Au2Cu2InAg (I4mm)

Au2Cu2InAg was modelled from Au2Cu2InSn (I4mm; itself made from CuAuSn by substitution) by replacing Sn by Ag.

The geometry is from r2SCAN (VASP, 500 eV cutoff) under symmetry constraints. Values from PBEsol (VASP) and the machine-learned potential MACE-MPA-0 follow a separate relaxation.

Computing times, on virtual CPUs of a shared server
Method | k-points | One run
r2SCAN (VASP) | 10×10×10 | not given
r2SCAN (GPAW) | 10×10×10 | 7.2 min on 8 CPUs
PBEsol (VASP) | 10×10×10 | not given
revTPSS (VASP) | 10×10×10 | not given
MACE-MPA-0 | n/a | under 1 s on 1 CPU
One run is the wall time to compute the 6-atom cell from scratch, at fixed geometry with those k-points, plus any analysis of its bands, orbitals and charges, which differs between methods.

A machine-learned potential finds that this structure, once disturbed, distorts and gains at least 50 meV per atom. The density of states is a broadened average over interpolated bands, and can be 20% or more from the value at the Fermi level itself.

Tetragonal, I4mm (No. 107), with a = 3.967 Å, c = 13.230 Å
Cu 4b (0, 1/2, 0.0024)
In 2a (0, 0, 0.3388)
Ag 2a (0, 0, 0.6532)
Au 2a (0, 0, 0.1333), 2a (0, 0, 0.8698)

Method | Formation energy (eV/atom) | Volume per atom (Å³) | Density of states at E_F (states/eV per atom)
r2SCAN | −0.024 | 17.35 | 0.32
PBEsol | 0.003 | 16.86 | 0.34
MACE-MPA-0 | −0.019 | 17.95 | n/a

It has no band gap in r2SCAN.

At 0 K, MACE-MPA-0 finds almost no stiffness against one strain.